Computed properties of BaCaS2O8 (R-3)

BaCaS2O8 was built from BaMgS2O8 (R-3) by replacing Mg by Ca.

The geometry is from r2SCAN (our DFT code, 500 eV cutoff) under symmetry constraints. Single-point runs followed with the hybrid HSE06 (our DFT code). Values from PBEsol (our DFT code) follow a separate relaxation.

Computing times, on virtual CPUs of a shared AMD EPYC server
Method | k-points | One run
r2SCAN (our DFT code) | 6×6×6 | 51 s on 1 CPU
PBEsol (our DFT code) | 6×6×6 | 24 s on 1 CPU
SCAN+rVV10 (VASP) | 6×6×6 | not given
r2SCAN+D4 (our DFT code) | 6×6×6 | 27 s on 1 CPU
DD-r2SCANH (VASP) | 3×3×3 | not given
HSE06 (our DFT code) | 3×3×3 | 34 s on 1 CPU
RPA@r2SCAN (VASP) | n/a | not given
HSE06+BSE (VASP) | 5×5×5 | not given
One run is the wall time to compute the 12-atom cell from scratch, at fixed geometry with those k-points, plus any analysis of its bands, orbitals and charges, which differs between methods. One run of DD-r2SCANH (VASP) leaves out the run for its permittivity. Semilocal runs correct the energies, forces and stresses of HSE06 (our DFT code) for a coarse k-mesh, and a single run's time leaves them out. The time of a method with +BSE in its name includes its semilocal bands and screening, but not the run whose gap it borrows. The RPA's time for a cell covers about twenty starts of its program, on the primitive cell and several k-meshes, which count as one run.

The formation energy's elemental references include the S8 molecule. The HSE06 k-mesh is coarse, which can put its gap about 0.05 eV off.

The crystal is trigonal (R-3). Its primitive cell in extended XYZ format, in Å:
12
Lattice="0 2.5263 -4.3757 0 -5.0526 0 -7.5515 0 2.9171" pbc="T T T"
O -0.39 -2.526 -1.459
O -7.162 0 0
O -2.345 -3.268 -0.267
O -5.206 0.742 -1.192
O -2.345 1.865 -2.697
O -5.206 -4.392 1.238
O -2.345 -1.123 -1.412
O -5.206 -1.403 -0.047
Ca -3.776 -2.526 1.459
S -1.873 -2.526 -1.459
S -5.678 0 0
Ba 0 0 0

Ca has 6 O at 2.36 Å; S has 4 O at 1.48 Å.

At 0 K, r2SCAN finds no imaginary vibration at the zone centre. The RPA's numerical error is about 5 meV per atom in a crystal with a clear gap and 15 in one without, or at times three times that, so it doesn't resolve smaller differences. In RPA@r2SCAN (VASP), at the r2SCAN geometry, this crystal's formation energy from the elements is −2.408 eV/atom.

Property | r2SCAN | HSE06 | PBEsol
Band gap (eV) | 6.93 | 8.07 | 6.11
Formation energy (eV/atom) | −2.401 | n/a | −2.309
Volume per atom (Å³) | 13.91 | n/a | 13.72
Mean static permittivity | 7.7 | n/a | 8.6
Bulk modulus (GPa) | n/a | n/a | 51
Harmonic-mean electron mass (m_e) | 0.488 | 0.477 | 0.490

In r2SCAN the gap is direct; the valence edge is mainly O p; the conduction edge is mainly Ba s, O s and Ca s. The hybrid DD-r2SCANH in the program VASP disagrees on the band gap, giving 10.45 eV. Excitons were added by the Bethe-Salpeter equation (HSE06+BSE, in VASP), on PBEsol bands moved rigidly to the gap of HSE06. In tests, such excitons' binding energies lay up to 35% above those of published calculations. The ions are held still. In a polar crystal their screening weakens the real binding, at times severalfold if it is well under 1 eV. The equation's k-mesh and limited bands can put its refractive index 5% off, or 10% near the absorption edge. HSE06's gap is often 1 to 3 eV too narrow in a wide-gap crystal, and about 1 eV in a thin film, which puts the excitons too low by as much, and an index up to 15% too high. In HSE06+BSE, the lowest direct exciton's binding energy is 1.07 eV and the mean refractive index at 589 nm is 1.70. The binding energy counts from the smallest direct gap, and that exciton is dark or weak.